Relaxed structures: Ca2ZnO3

Films of Ca2ZnO3 were cut with (001), (010) or (100) faces. Each has the bulk's composition, and bare surfaces. Indices refer to the conventional cell of the ordered crystal (Immm). On the cubic axes of the simpler crystal in which Ca and Zn aren't told apart, (001) is of the type {110}, (010) is of the type {100} and (100) is of the type {110}. The in-plane lattice was held at the bulk's, and all atoms relaxed.

Ca2ZnO3 (Immm), relaxed in HSE06 (our DFT code):
{"group": "Immm", "cell": {"a": 3.253, "b": 4.704, "c": 9.722}, "sites": [["Ca", "4i", 0, 0, 0.3356], ["O", "2d", 0, 0.5, 0], ["O", "4j", 0, 0.5, 0.3469], ["Zn", "2a", 0, 0, 0]]}

Ca2ZnO3 (Immm), relaxed in LDA+U (our DFT code):
{"group": "Immm", "cell": {"a": 3.203, "b": 4.621, "c": 9.532}, "sites": [["Ca", "4i", 0, 0, 0.3349], ["O", "2d", 0, 0.5, 0], ["O", "4j", 0, 0.5, 0.3464], ["Zn", "2a", 0, 0, 0]]}

Ca2ZnO3 (Immm), relaxed in r2SCAN+D3(BJ)-ATM (our DFT code):
{"group": "Immm", "cell": {"a": 3.241, "b": 4.686, "c": 9.672}, "sites": [["Ca", "4i", 0, 0, 0.3352], ["O", "2d", 0, 0.5, 0], ["O", "4j", 0, 0.5, 0.3471], ["Zn", "2a", 0, 0, 0]]}

The (001) surface of Ca2ZnO3 (Immm), 14.5 Å film, relaxed in HSE06 (our DFT code):
18
Lattice="3.2525 0 0 0 4.7037 0 0 0 25.8204" pbc="T T F"
Ca 0 0 6.548
O 0 2.352 6.641
Zn 1.626 2.352 7.942
O 1.626 0 7.995
O 0 2.352 9.571
Ca 0 0 9.677
Ca 1.626 2.352 11.304
O 1.626 0 11.413
Zn 0 0 12.91
O 0 2.352 12.91
O 1.626 0 14.408
Ca 1.626 2.352 14.516
Ca 0 0 16.143
O 0 2.352 16.25
O 1.626 0 17.826
Zn 1.626 2.352 17.878
O 0 2.352 19.179
Ca 0 0 19.273

The (001) surface of Ca2ZnO3 (Immm), 14.5 Å film, relaxed in PBEsol (Quantum ESPRESSO):
18
Lattice="3.242 0 0 0 4.682 0 0 0 25.8204" pbc="T T F"
Ca 0 0 6.584
O 0 2.341 6.682
O 1.621 0 8.031
Zn 1.621 2.341 7.981
O 0 2.341 9.601
Ca 0 0 9.699
Ca 1.621 2.341 11.314
O 1.621 0 11.416
Zn 0 0 12.91
O 0 2.341 12.91
O 1.621 0 14.404
Ca 1.621 2.341 14.506
Ca 0 0 16.121
O 0 2.341 16.22
O 1.621 0 17.79
Zn 1.621 2.341 17.84
O 0 2.341 19.139
Ca 0 0 19.236

The (001) surface of Ca2ZnO3 (Immm), 14.5 Å film, relaxed in r2SCAN (our DFT code):
18
Lattice="3.2507 0 0 0 4.7029 0 0 0 25.8204" pbc="T T F"
Ca 0 0 6.551
O 0 2.351 6.663
O 1.625 0 8.007
Zn 1.625 2.351 7.958
O 0 2.351 9.576
Ca 0 0 9.683
Ca 1.625 2.351 11.306
O 1.625 0 11.418
Zn 0 0 12.91
O 0 2.351 12.91
O 1.625 0 14.402
Ca 1.625 2.351 14.514
Ca 0 0 16.137
O 0 2.351 16.245
O 1.625 0 17.813
Zn 1.625 2.351 17.862
O 0 2.351 19.158
Ca 0 0 19.269

The (001) surface of Ca2ZnO3 (Immm), 14.5 Å film, relaxed in LDA+U (our DFT code):
18
Lattice="3.2033 0 0 0 4.6212 0 0 0 25.8204" pbc="T T F"
Ca 0 0 6.654
O 0 2.311 6.766
O 1.602 0 8.094
Zn 1.602 2.311 8.051
O 0 2.311 9.641
Ca 0 0 9.741
Ca 1.602 2.311 11.331
O 1.602 0 11.437
Zn 0 0 12.91
O 0 2.311 12.91
O 1.602 0 14.383
Ca 1.602 2.311 14.489
Ca 0 0 16.079
O 0 2.311 16.18
O 1.602 0 17.726
Zn 1.602 2.311 17.77
O 0 2.311 19.055
Ca 0 0 19.166

The (001) surface of Ca2ZnO3 (Immm), 14.5 Å film, relaxed in r2SCAN+D3(BJ)-ATM (our DFT code):
18
Lattice="3.2413 0 0 0 4.6861 0 0 0 25.8204" pbc="T T F"
Ca 0 0 6.562
O 0 2.343 6.673
O 1.621 0 8.021
Zn 1.621 2.343 7.974
O 0 2.343 9.583
Ca 0 0 9.692
Ca 1.621 2.343 11.309
O 1.621 0 11.423
Zn 0 0 12.91
O 0 2.343 12.91
O 1.621 0 14.398
Ca 1.621 2.343 14.511
Ca 0 0 16.128
O 0 2.343 16.238
O 1.621 0 17.799
Zn 1.621 2.343 17.846
O 0 2.343 19.148
Ca 0 0 19.258

The (010) surface of Ca2ZnO3 (Immm), 14.0 Å film, relaxed in HSE06 (our DFT code):
36
Lattice="9.7223 0 0 0 3.2525 0 0 0 24.7071" pbc="T T F"
O 0 0 6.416
Ca 1.697 1.626 6.397
Ca 8.026 1.626 6.397
O 3.379 0 6.488
O 6.344 0 6.488
Zn 4.861 1.626 6.659
Zn 0 0 8.523
O 1.474 1.626 8.738
O 8.248 1.626 8.738
Ca 3.255 0 8.835
Ca 6.467 0 8.835
O 4.861 1.626 8.768
O 3.341 0 11.16
O 6.381 0 11.16
Ca 1.589 1.626 11.163
Ca 8.133 1.626 11.163
O 0 0 11.339
Zn 4.861 1.626 11.284
Zn 0 0 13.423
O 4.861 1.626 13.368
Ca 3.272 0 13.544
Ca 6.45 0 13.544
O 1.52 1.626 13.547
O 8.202 1.626 13.547
O 0 0 15.94
Ca 1.606 1.626 15.872
Ca 8.117 1.626 15.872
O 3.387 0 15.969
O 6.335 0 15.969
Zn 4.861 1.626 16.184
Zn 0 0 18.048
O 1.482 1.626 18.219
O 8.24 1.626 18.219
Ca 3.165 0 18.31
Ca 6.558 0 18.31
O 4.861 1.626 18.291

The (010) surface of Ca2ZnO3 (Immm), 14.0 Å film, relaxed in PBEsol (Quantum ESPRESSO):
36
Lattice="9.6452 0 0 0 3.242 0 0 0 24.7071" pbc="T T F"
O 0 0 6.433
Ca 1.683 1.621 6.425
Ca 7.962 1.621 6.425
O 3.355 0 6.523
O 6.291 0 6.523
Zn 4.823 1.621 6.697
Zn 0 0 8.546
O 1.468 1.621 8.752
O 4.823 1.621 8.817
O 8.177 1.621 8.752
Ca 3.226 0 8.858
Ca 6.419 0 8.858
O 3.308 0 11.171
O 6.338 0 11.171
Ca 1.577 1.621 11.17
Ca 8.068 1.621 11.17
O 0 0 11.331
Zn 4.823 1.621 11.276
Zn 0 0 13.431
O 4.823 1.621 13.376
Ca 3.246 0 13.537
Ca 6.4 0 13.537
O 1.515 1.621 13.536
O 8.13 1.621 13.536
Ca 1.597 1.621 15.849
Ca 8.048 1.621 15.849
O 0 0 15.891
O 3.354 0 15.956
O 6.291 0 15.956
Zn 4.823 1.621 16.161
Zn 0 0 18.01
O 1.468 1.621 18.184
O 8.177 1.621 18.184
Ca 3.139 0 18.282
Ca 6.506 0 18.282
O 4.823 1.621 18.274

The (010) surface of Ca2ZnO3 (Immm), 14.0 Å film, relaxed in r2SCAN (our DFT code):
36
Lattice="9.702 0 0 0 3.2507 0 0 0 24.7071" pbc="T T F"
O 0 0 6.426
Ca 1.695 1.625 6.4
Ca 8.007 1.625 6.4
O 3.379 0 6.502
O 6.323 0 6.502
Zn 4.851 1.625 6.676
Zn 0 0 8.537
O 1.47 1.625 8.742
O 8.232 1.625 8.742
Ca 3.245 0 8.844
Ca 6.457 0 8.844
O 4.851 1.625 8.786
O 3.337 0 11.165
O 6.365 0 11.165
Ca 1.588 1.625 11.164
Ca 8.114 1.625 11.164
O 0 0 11.336
Zn 4.851 1.625 11.279
Zn 0 0 13.428
O 4.851 1.625 13.372
Ca 3.263 0 13.544
Ca 6.439 0 13.544
O 1.514 1.625 13.542
O 8.188 1.625 13.542
O 0 0 15.921
Ca 1.606 1.625 15.863
Ca 8.096 1.625 15.863
O 3.381 0 15.965
O 6.321 0 15.965
Zn 4.851 1.625 16.171
Zn 0 0 18.032
O 1.472 1.625 18.205
O 8.23 1.625 18.205
Ca 3.156 0 18.307
Ca 6.546 0 18.307
O 4.851 1.625 18.281

The (010) surface of Ca2ZnO3 (Immm), 14.0 Å film, relaxed in LDA+U (our DFT code):
36
Lattice="9.5323 0 0 0 3.2033 0 0 0 24.7071" pbc="T T F"
O 0 0 6.533
Ca 1.663 1.602 6.511
Ca 7.869 1.602 6.511
O 3.318 0 6.613
O 6.214 0 6.613
Zn 4.766 1.602 6.787
Zn 0 0 8.624
O 1.453 1.602 8.808
O 8.079 1.602 8.808
Ca 3.183 0 8.912
Ca 6.349 0 8.912
O 4.766 1.602 8.881
O 3.275 0 11.194
O 6.257 0 11.194
Ca 1.562 1.602 11.185
Ca 7.97 1.602 11.185
O 0 0 11.328
Zn 4.766 1.602 11.285
Zn 0 0 13.422
O 4.766 1.602 13.379
Ca 3.204 0 13.522
Ca 6.328 0 13.522
O 1.491 1.602 13.513
O 8.041 1.602 13.513
O 0 0 15.826
Ca 1.583 1.602 15.795
Ca 7.949 1.602 15.795
O 3.313 0 15.899
O 6.219 0 15.899
Zn 4.766 1.602 16.083
Zn 0 0 17.92
O 1.448 1.602 18.094
O 8.084 1.602 18.094
Ca 3.103 0 18.196
Ca 6.429 0 18.196
O 4.766 1.602 18.174

The (010) surface of Ca2ZnO3 (Immm), 14.0 Å film, relaxed in r2SCAN+D3(BJ)-ATM (our DFT code):
36
Lattice="9.673 0 0 0 3.2413 0 0 0 24.7071" pbc="T T F"
O 0 0 6.445
Ca 1.688 1.621 6.419
Ca 7.985 1.621 6.419
O 3.371 0 6.52
O 6.302 0 6.52
Zn 4.836 1.621 6.694
Zn 0 0 8.563
O 1.466 1.621 8.756
O 4.836 1.621 8.809
O 8.207 1.621 8.756
Ca 3.233 0 8.858
Ca 6.44 0 8.858
O 3.328 0 11.172
O 6.345 0 11.172
Ca 1.584 1.621 11.168
Ca 8.089 1.621 11.168
O 0 0 11.328
Zn 4.836 1.621 11.277
Zn 0 0 13.43
O 4.836 1.621 13.379
Ca 3.253 0 13.539
Ca 6.42 0 13.539
O 1.508 1.621 13.535
O 8.165 1.621 13.535
Ca 1.603 1.621 15.85
Ca 8.07 1.621 15.85
O 0 0 15.898
O 3.371 0 15.951
O 6.302 0 15.951
Zn 4.836 1.621 16.144
Zn 0 0 18.013
O 1.466 1.621 18.187
O 8.207 1.621 18.187
Ca 3.148 0 18.288
Ca 6.525 0 18.288
O 4.836 1.621 18.262

The (100) surface of Ca2ZnO3 (Immm), 9.7 Å film, relaxed in HSE06 (our DFT code):
36
Lattice="4.7037 0 0 0 9.7223 0 0 0 21.1032" pbc="T T F"
Ca 2.352 1.732 6.278
Ca 2.352 7.99 6.278
O 0 1.626 6.378
O 0 8.096 6.378
O 0 4.861 6.594
Zn 2.352 4.861 7.014
Zn 0 0 7.332
O 2.352 0 7.729
O 2.352 3.192 7.924
O 2.352 6.53 7.924
Ca 0 3.229 8.054
Ca 0 6.493 8.054
Ca 2.352 1.595 9.631
Ca 2.352 8.127 9.631
O 0 1.619 9.819
O 0 4.861 9.834
O 0 8.104 9.819
Zn 2.352 4.861 10.25
Zn 0 0 10.854
O 2.352 0 11.269
O 2.352 3.242 11.285
O 2.352 6.48 11.285
Ca 0 3.266 11.472
Ca 0 6.457 11.472
Ca 2.352 1.632 13.05
Ca 2.352 8.09 13.05
O 0 1.669 13.179
O 0 8.054 13.179
O 0 4.861 13.374
Zn 2.352 4.861 13.771
Zn 0 0 14.089
O 2.352 0 14.509
O 2.352 3.235 14.725
O 2.352 6.487 14.725
Ca 0 3.129 14.825
Ca 0 6.593 14.825

The (100) surface of Ca2ZnO3 (Immm), 9.7 Å film, relaxed in PBEsol (Quantum ESPRESSO):
36
Lattice="4.682 0 0 0 9.6452 0 0 0 21.1032" pbc="T T F"
Ca 2.341 1.713 6.297
Ca 2.341 7.933 6.297
O 0 1.618 6.404
O 0 8.027 6.404
O 0 4.823 6.607
Zn 2.341 4.823 7.028
Zn 0 0 7.389
O 2.341 0 7.76
O 2.341 3.157 7.945
O 2.341 6.488 7.945
Ca 0 3.199 8.068
Ca 0 6.447 8.068
Ca 2.341 1.576 9.639
Ca 2.341 8.069 9.639
O 0 1.608 9.824
O 0 4.823 9.822
O 0 8.037 9.824
Zn 2.341 4.823 10.213
Zn 0 0 10.891
O 2.341 0 11.281
O 2.341 3.214 11.279
O 2.341 6.431 11.279
Ca 0 3.247 11.464
Ca 0 6.399 11.464
Ca 2.341 1.624 13.035
Ca 2.341 8.021 13.035
O 0 1.666 13.158
O 0 7.98 13.158
O 0 4.823 13.343
Zn 2.341 4.823 13.714
Zn 0 0 14.076
O 2.341 0 14.496
O 2.341 3.205 14.699
O 2.341 6.44 14.699
Ca 0 3.11 14.807
Ca 0 6.535 14.807

The (100) surface of Ca2ZnO3 (Immm), 9.7 Å film, relaxed in r2SCAN (our DFT code):
36
Lattice="4.7029 0 0 0 9.702 0 0 0 21.1032" pbc="T T F"
Ca 2.351 1.725 6.287
Ca 2.351 7.977 6.287
O 0 1.613 6.408
O 0 8.089 6.408
O 0 4.851 6.594
Zn 2.351 4.851 7.02
Zn 0 0 7.396
O 2.351 0 7.758
O 2.351 3.191 7.94
O 2.351 6.511 7.94
Ca 0 3.22 8.063
Ca 0 6.482 8.063
Ca 2.351 1.587 9.635
Ca 2.351 8.115 9.635
O 0 1.605 9.821
O 0 4.851 9.823
O 0 8.097 9.821
Zn 2.351 4.851 10.218
Zn 0 0 10.885
O 2.351 0 11.28
O 2.351 3.246 11.282
O 2.351 6.456 11.282
Ca 0 3.264 11.468
Ca 0 6.438 11.468
Ca 2.351 1.631 13.04
Ca 2.351 8.071 13.04
O 0 1.66 13.163
O 0 8.042 13.163
O 0 4.851 13.346
Zn 2.351 4.851 13.707
Zn 0 0 14.083
O 2.351 0 14.509
O 2.351 3.238 14.695
O 2.351 6.463 14.695
Ca 0 3.126 14.817
Ca 0 6.576 14.817

The (100) surface of Ca2ZnO3 (Immm), 9.7 Å film, relaxed in LDA+U (our DFT code):
36
Lattice="4.6212 0 0 0 9.5323 0 0 0 21.1032" pbc="T T F"
Ca 2.311 1.656 6.417
Ca 2.311 7.876 6.417
O 0 1.546 6.555
O 0 4.766 6.632
O 0 7.986 6.555
Zn 2.311 4.766 7.012
Zn 0 0 7.691
O 2.311 0 7.902
O 2.311 3.159 8.026
O 2.311 6.374 8.026
Ca 0 3.163 8.1
Ca 0 6.37 8.1
Ca 2.311 1.557 9.682
Ca 2.311 7.975 9.682
O 0 1.542 9.818
O 0 4.766 9.803
O 0 7.991 9.818
Zn 2.311 4.766 10.093
Zn 0 0 11.01
O 2.311 0 11.301
O 2.311 3.224 11.285
O 2.311 6.308 11.285
Ca 0 3.209 11.421
Ca 0 6.323 11.421
Ca 2.311 1.604 13.003
Ca 2.311 7.929 13.003
O 0 1.607 13.078
O 0 7.925 13.078
O 0 4.766 13.201
Zn 2.311 4.766 13.412
Zn 0 0 14.092
O 2.311 0 14.471
O 2.311 3.22 14.549
O 2.311 6.312 14.549
Ca 0 3.11 14.686
Ca 0 6.422 14.686

The (100) surface of Ca2ZnO3 (Immm), 9.7 Å film, relaxed in r2SCAN+D3(BJ)-ATM (our DFT code):
36
Lattice="4.6861 0 0 0 9.673 0 0 0 21.1032" pbc="T T F"
Ca 2.343 1.707 6.318
Ca 2.343 7.966 6.318
O 0 1.589 6.447
O 0 8.084 6.447
O 0 4.836 6.588
Zn 2.343 4.836 7.006
Zn 0 0 7.501
O 2.343 0 7.806
O 2.343 3.194 7.964
O 2.343 6.479 7.964
Ca 0 3.211 8.069
Ca 0 6.462 8.069
Ca 2.343 1.581 9.649
Ca 2.343 8.092 9.649
O 0 1.584 9.816
O 0 4.836 9.811
O 0 8.089 9.816
Zn 2.343 4.836 10.172
Zn 0 0 10.932
O 2.343 0 11.292
O 2.343 3.252 11.287
O 2.343 6.421 11.287
Ca 0 3.256 11.454
Ca 0 6.417 11.454
Ca 2.343 1.626 13.034
Ca 2.343 8.047 13.034
O 0 1.643 13.139
O 0 8.03 13.139
O 0 4.836 13.297
Zn 2.343 4.836 13.603
Zn 0 0 14.097
O 2.343 0 14.515
O 2.343 3.247 14.656
O 2.343 6.425 14.656
Ca 0 3.13 14.785
Ca 0 6.543 14.785
